Crystal record: SrRuO3 (P63/mmc)

This crystal was derived from BaRuO3 (P63/mmc) by replacing Ba by Sr.

We optimised the atoms and lattice with plane-wave r2SCAN in VASP, keeping the symmetry. For comparison we relaxed it with the machine-learned potential SevenNet-l3i5.

Computing times, on virtual CPUs of a shared Intel Xeon server
Method | k-points | One run
r2SCAN (VASP) | 6×6×2 | not given
r2SCAN (GPAW) | 6×6×2 | 36 min on 16 CPUs
SevenNet-l3i5 | n/a | 2.1 s on 1 CPU
One run is the wall time to compute the 30-atom cell from scratch, at fixed geometry with those k-points, plus any analysis of its bands, orbitals and charges, which differs between methods.

A machine-learned potential finds that this structure, once disturbed, distorts and gains at least 31 meV per atom. The density of states is a broadened average over interpolated bands, and can be 20% or more from the value at the Fermi level itself.

data_SrRuO3
_symmetry_space_group_name_H-M 'P63/mmc'
_symmetry_Int_Tables_number 194
_cell_length_a 5.586
_cell_length_b 5.586
_cell_length_c 13.769
_cell_angle_alpha 90
_cell_angle_beta 90
_cell_angle_gamma 120
loop_
_atom_site_label
_atom_site_fract_x
_atom_site_fract_y
_atom_site_fract_z
O1 0.5027 0.0055 0.25
O2 0.3285 0.1642 0.0825
Ru1 0 0 0
Ru2 0.6667 0.3333 0.1609
Sr1 0 0 0.25
Sr2 0.3333 0.6667 0.0938

Formation energy (eV/atom): r2SCAN gives −2.023, SevenNet-l3i5 gives −1.752
Volume per atom (Å³): r2SCAN gives 12.40, SevenNet-l3i5 gives 12.87
Density of states within 0.4 eV of E_F (states/eV per atom): r2SCAN gives 0.62

It has no band gap in r2SCAN, and the states at the Fermi level are mainly Ru d and O p. PBEsol+DMFT in the program w2dynamics has no result, as it moved more charge than its fixed density allows.

A sample of this composition has been made, with a cell that fits Pnma (Kunkemöller et al., 2016).

At 0 K, SevenNet-l3i5 finds it unstable, with imaginary vibration at the zone centre (down to 152i cm⁻¹).